Relaxed structures: CdZn2O3

In CdZn2O3, one O atom in 18 (next to 3 Cd and 1 Zn) was replaced by N, P or As. All runs used one cell of 36 atoms, in which the atoms and the lattice relaxed.

CdZn2O3 (P63mc), relaxed in r2SCAN (VASP):
{"group": "P6_3mc", "cell": {"a": 3.333, "c": 16.577}, "sites": [["Cd", "2b", "1/3", "2/3", 0.5039], ["O", "2b", "1/3", "2/3", 0.2921], ["O", "2b", "1/3", "2/3", 0.6374], ["O", "2b", "1/3", "2/3", 0.9452], ["Zn", "2b", "1/3", "2/3", 0.1738], ["Zn", "2b", "1/3", "2/3", 0.8279]]}

N substituting for O (next to 3 Cd and 1 Zn) in CdZn2O3 (P63mc), 1 in 18, spin-polarized, relaxed in r2SCAN (VASP):
{"group": "P31m", "cell": {"a": 5.76, "c": 16.648}, "sites": [["Cd", "1a", 0, 0, 0.0044], ["Cd", "2b", "1/3", "2/3", 0.0035], ["Cd", "3c", 0, 0.3278, 0.5052], ["N", "1a", 0, 0, 0.4431], ["O", "1a", 0, 0, 0.1372], ["O", "1a", 0, 0, 0.7919], ["O", "2b", "1/3", "2/3", 0.1363], ["O", "2b", "1/3", "2/3", 0.4464], ["O", "2b", "1/3", "2/3", 0.7925], ["O", "3c", 0, 0.3326, 0.945], ["O", "3c", 0, 0.3346, 0.6381], ["O", "3c", 0, 0.3352, 0.2908], ["Zn", "1a", 0, 0, 0.3274], ["Zn", "1a", 0, 0, 0.6742], ["Zn", "2b", "1/3", "2/3", 0.3283], ["Zn", "2b", "1/3", "2/3", 0.6747], ["Zn", "3c", 0, 0.333, 0.8282], ["Zn", "3c", 0, 0.334, 0.1728]]}

N substituting for O (next to 3 Cd and 1 Zn) in CdZn2O3 (P63mc), 1 in 18, spin-polarized, relaxed in PBEsol (Quantum ESPRESSO):
{"group": "P31m", "cell": {"a": 5.732, "c": 16.608}, "sites": [["Cd", "1a", 0, 0, 0.0051], ["Cd", "2b", "1/3", "2/3", 0.004], ["Cd", "3c", 0, 0.3257, 0.5052], ["N", "1a", 0, 0, 0.4425], ["O", "1a", 0, 0, 0.1374], ["O", "1a", 0, 0, 0.7916], ["O", "2b", "1/3", "2/3", 0.1363], ["O", "2b", "1/3", "2/3", 0.4467], ["O", "2b", "1/3", "2/3", 0.7922], ["O", "3c", 0, 0.3323, 0.9452], ["O", "3c", 0, 0.3347, 0.6373], ["O", "3c", 0, 0.3353, 0.291], ["Zn", "1a", 0, 0, 0.3272], ["Zn", "1a", 0, 0, 0.6738], ["Zn", "2b", "1/3", "2/3", 0.3286], ["Zn", "2b", "1/3", "2/3", 0.6743], ["Zn", "3c", 0, 0.333, 0.8285], ["Zn", "3c", 0, 0.3344, 0.1728]]}

P substituting for O (next to 3 Cd and 1 Zn) in CdZn2O3 (P63mc), 1 in 18, spin-polarized, relaxed in r2SCAN (VASP):
{"group": "P31m", "cell": {"a": 5.78, "c": 16.934}, "sites": [["Cd", "1a", 0, 0, 0.0088], ["Cd", "2b", "1/3", "2/3", 0.9995], ["Cd", "3c", 0, 0.3644, 0.514], ["O", "1a", 0, 0, 0.1392], ["O", "1a", 0, 0, 0.7919], ["O", "2b", "1/3", "2/3", 0.1303], ["O", "2b", "1/3", "2/3", 0.4438], ["O", "2b", "1/3", "2/3", 0.7976], ["O", "3c", 0, 0.3251, 0.9456], ["O", "3c", 0, 0.3396, 0.6441], ["O", "3c", 0, 0.3438, 0.284], ["P", "1a", 0, 0, 0.4402], ["Zn", "1a", 0, 0, 0.3054], ["Zn", "1a", 0, 0, 0.6753], ["Zn", "2b", "1/3", "2/3", 0.3269], ["Zn", "2b", "1/3", "2/3", 0.6823], ["Zn", "3c", 0, 0.3291, 0.831], ["Zn", "3c", 0, 0.3432, 0.1682]]}

P substituting for O (next to 3 Cd and 1 Zn) in CdZn2O3 (P63mc), 1 in 18, spin-polarized, relaxed in PBEsol (Quantum ESPRESSO):
{"group": "P31m", "cell": {"a": 5.75, "c": 16.899}, "sites": [["Cd", "1a", 0, 0, 0.0092], ["Cd", "2b", "1/3", "2/3", 0.9999], ["Cd", "3c", 0, 0.3619, 0.5144], ["O", "1a", 0, 0, 0.1393], ["O", "1a", 0, 0, 0.7916], ["O", "2b", "1/3", "2/3", 0.1303], ["O", "2b", "1/3", "2/3", 0.4443], ["O", "2b", "1/3", "2/3", 0.7972], ["O", "3c", 0, 0.325, 0.9456], ["O", "3c", 0, 0.3392, 0.6436], ["O", "3c", 0, 0.3442, 0.2843], ["P", "1a", 0, 0, 0.4391], ["Zn", "1a", 0, 0, 0.3046], ["Zn", "1a", 0, 0, 0.6752], ["Zn", "2b", "1/3", "2/3", 0.3275], ["Zn", "2b", "1/3", "2/3", 0.6818], ["Zn", "3c", 0, 0.3289, 0.8309], ["Zn", "3c", 0, 0.3432, 0.1681]]}

As substituting for O (next to 3 Cd and 1 Zn) in CdZn2O3 (P63mc), 1 in 18, spin-polarized, relaxed in r2SCAN (VASP):
{"group": "P31m", "cell": {"a": 5.786, "c": 16.988}, "sites": [["As", "1a", 0, 0, 0.4398], ["Cd", "1a", 0, 0, 0.0097], ["Cd", "2b", "1/3", "2/3", 0.9985], ["Cd", "3c", 0, 0.3771, 0.5161], ["O", "1a", 0, 0, 0.1402], ["O", "1a", 0, 0, 0.7918], ["O", "2b", "1/3", "2/3", 0.1294], ["O", "2b", "1/3", "2/3", 0.4429], ["O", "2b", "1/3", "2/3", 0.7984], ["O", "3c", 0, 0.3234, 0.9457], ["O", "3c", 0, 0.3403, 0.6454], ["O", "3c", 0, 0.3451, 0.2831], ["Zn", "1a", 0, 0, 0.2996], ["Zn", "1a", 0, 0, 0.6754], ["Zn", "2b", "1/3", "2/3", 0.3266], ["Zn", "2b", "1/3", "2/3", 0.6835], ["Zn", "3c", 0, 0.3279, 0.8312], ["Zn", "3c", 0, 0.3453, 0.1674]]}

As substituting for O (next to 3 Cd and 1 Zn) in CdZn2O3 (P63mc), 1 in 18, spin-polarized, relaxed in PBEsol (Quantum ESPRESSO):
{"group": "P31m", "cell": {"a": 5.755, "c": 16.955}, "sites": [["As", "1a", 0, 0, 0.4395], ["Cd", "1a", 0, 0, 0.0101], ["Cd", "2b", "1/3", "2/3", 0.9988], ["Cd", "3c", 0, 0.3772, 0.5166], ["O", "1a", 0, 0, 0.14], ["O", "1a", 0, 0, 0.7916], ["O", "2b", "1/3", "2/3", 0.129], ["O", "2b", "1/3", "2/3", 0.4428], ["O", "2b", "1/3", "2/3", 0.7987], ["O", "3c", 0, 0.3232, 0.9459], ["O", "3c", 0, 0.3404, 0.6454], ["O", "3c", 0, 0.3452, 0.2828], ["Zn", "1a", 0, 0, 0.299], ["Zn", "1a", 0, 0, 0.6751], ["Zn", "2b", "1/3", "2/3", 0.3266], ["Zn", "2b", "1/3", "2/3", 0.6837], ["Zn", "3c", 0, 0.3277, 0.8314], ["Zn", "3c", 0, 0.3454, 0.167]]}
